Relaxed structures: CoNi3SiGe3

In CoNi3SiGe3, every Ge atom was replaced by V or Pb. Each began in the structure of CoNi3SiGe3, and the atoms and the lattice relaxed within its symmetry.

CoNi3SiPb3 (Pm), relaxed in r2SCAN (VASP):
{"group": "Pm", "cell": {"a": 6.028, "b": 3.568, "c": 6.336, "beta": 91.76}, "sites": [["Co", "1b", 0.4515, 0.5, 0.6781], ["Ni", "1a", 0.0339, 0, 0.2618], ["Ni", "1a", 0.4594, 0, 0.3394], ["Ni", "1b", 0.0375, 0.5, 0.7378], ["Pb", "1a", 0.7373, 0, 0.9029], ["Pb", "1b", 0.2885, 0.5, 0.0747], ["Pb", "1b", 0.7691, 0.5, 0.4074], ["Si", "1a", 0.2228, 0, 0.5978]]}

CoNi3SiPb3 (Pm), held on the lattice of CoNi3SiGe3, relaxed in PBEsol (VASP):
{"group": "Pm", "cell": {"a": 5.283, "b": 3.323, "c": 5.779, "beta": 90.13}, "sites": [["Co", "1b", 0.4503, 0.5, 0.6687], ["Ni", "1a", 0.0181, 0, 0.1903], ["Ni", "1a", 0.4877, 0, 0.3491], ["Ni", "1b", 0.0172, 0.5, 0.7964], ["Pb", "1a", 0.699, 0, 0.8907], ["Pb", "1b", 0.3232, 0.5, 0.0936], ["Pb", "1b", 0.8134, 0.5, 0.4153], ["Si", "1a", 0.1912, 0, 0.5958]]}
